Relaxed structures: Zr2IrZn

Films of Zr2IrZn with (010) faces were cut to different thicknesses. Each has the bulk's composition, and bare surfaces. Indices refer to the conventional cell of the ordered crystal (P21/m). The in-plane lattice was held at the bulk's, and all atoms relaxed.

Zr2IrZn (P21/m), relaxed in PBEsol (VASP):
{"group": "P2_1/m", "cell": {"a": 5.567, "b": 4.316, "c": 6.67, "beta": 114.35}, "sites": [["Ir", "2e", 0.1454, 0.75, 0.7972], ["Zn", "2e", 0.3838, 0.25, 0.701], ["Zr", "2e", 0.1719, 0.75, 0.4067], ["Zr", "2e", 0.2788, 0.25, 0.0819]]}

The (010) surface of Zr2IrZn (P21/m), 4.3 Å film, relaxed in r2SCAN (VASP):
8
Lattice="6.7396 0.0157 0 -2.3085 5.1203 0 0 0 15.1582" pbc="T T F"
Zn 0.68 3.239 6.261
Zr 2.386 0.9 6.594
Ir 5.021 0.737 6.714
Zr 4.545 3.555 6.675
Ir -0.59 4.399 8.445
Zr -0.114 1.581 8.484
Zr 2.045 4.236 8.564
Zn 3.751 1.897 8.897

The (010) surface of Zr2IrZn (P21/m), 4.3 Å film, relaxed in PBEsol (VASP):
8
Lattice="6.6697 0.0004 0 -2.2961 5.0714 0 0 0 15.1582" pbc="T T F"
Zn 0.652 3.215 6.261
Zr 2.342 0.924 6.631
Ir 4.976 0.73 6.7
Zr 4.475 3.511 6.677
Zr -0.101 1.561 8.481
Zr 2.032 4.148 8.527
Ir -0.602 4.342 8.458
Zn 3.721 1.857 8.898

The (010) surface of Zr2IrZn (P21/m), 6.5 Å film, relaxed in r2SCAN (VASP):
12
Lattice="6.7396 0.0157 0 -2.3085 5.1203 0 0 0 17.3164" pbc="T T F"
Zn 0.547 3.041 6.263
Zr 2.46 0.74 6.396
Ir 5.106 0.865 6.698
Zr 4.546 3.704 6.734
Zr -0.104 1.591 8.658
Zn 3.495 1.891 8.658
Zr 2.07 4.324 8.658
Ir -0.558 4.548 8.658
Ir 5.106 0.865 10.619
Zr 4.546 3.704 10.582
Zr 2.46 0.74 10.921
Zn 0.547 3.041 11.054

The (010) surface of Zr2IrZn (P21/m), 6.5 Å film, relaxed in PBEsol (VASP):
12
Lattice="6.6697 0.0004 0 -2.2961 5.0714 0 0 0 17.3164" pbc="T T F"
Zn 0.538 3.003 6.289
Zr 2.43 0.737 6.402
Ir 5.057 0.85 6.7
Zr 4.469 3.659 6.751
Zr -0.088 1.571 8.658
Zn 3.458 1.851 8.658
Zr 2.045 4.257 8.658
Ir -0.563 4.502 8.658
Ir 5.057 0.85 10.617
Zr 4.469 3.659 10.566
Zr 2.43 0.737 10.914
Zn 0.538 3.003 11.028

The (010) surface of Zr2IrZn (P21/m), 8.6 Å film, relaxed in r2SCAN (VASP):
16
Lattice="6.7396 0.0157 0 -2.3085 5.1203 0 0 0 19.4746" pbc="T T F"
Zn 0.559 2.96 6.291
Zr 2.479 0.706 6.43
Ir 5.169 0.839 6.69
Zr 4.589 3.622 6.712
Zr 2.115 4.229 8.527
Ir -0.537 4.475 8.608
Zr -0.107 1.501 8.711
Zn 3.601 1.812 8.686
Zn 0.83 3.324 10.788
Zr 4.538 3.635 10.763
Ir 4.968 0.661 10.867
Zr 2.316 0.908 10.948
Zr -0.158 1.514 12.763
Ir -0.738 4.297 12.785
Zr 1.952 4.43 13.045
Zn 3.872 2.176 13.184

The (010) surface of Zr2IrZn (P21/m), 8.6 Å film, relaxed in PBEsol (VASP):
16
Lattice="6.6697 0.0004 0 -2.2961 5.0714 0 0 0 19.4746" pbc="T T F"
Zn 0.528 2.932 6.319
Zr 2.44 0.717 6.452
Ir 5.109 0.835 6.697
Zr 4.502 3.586 6.728
Zr 2.084 4.166 8.524
Ir -0.55 4.436 8.618
Zr -0.101 1.487 8.727
Zn 3.567 1.78 8.7
Zr 4.474 3.585 10.748
Zn 0.806 3.292 10.775
Ir 4.924 0.636 10.856
Zr 2.289 0.905 10.951
Zr -0.128 1.485 12.747
Ir -0.736 4.237 12.777
Zr 1.934 4.355 13.023
Zn 3.846 2.14 13.155
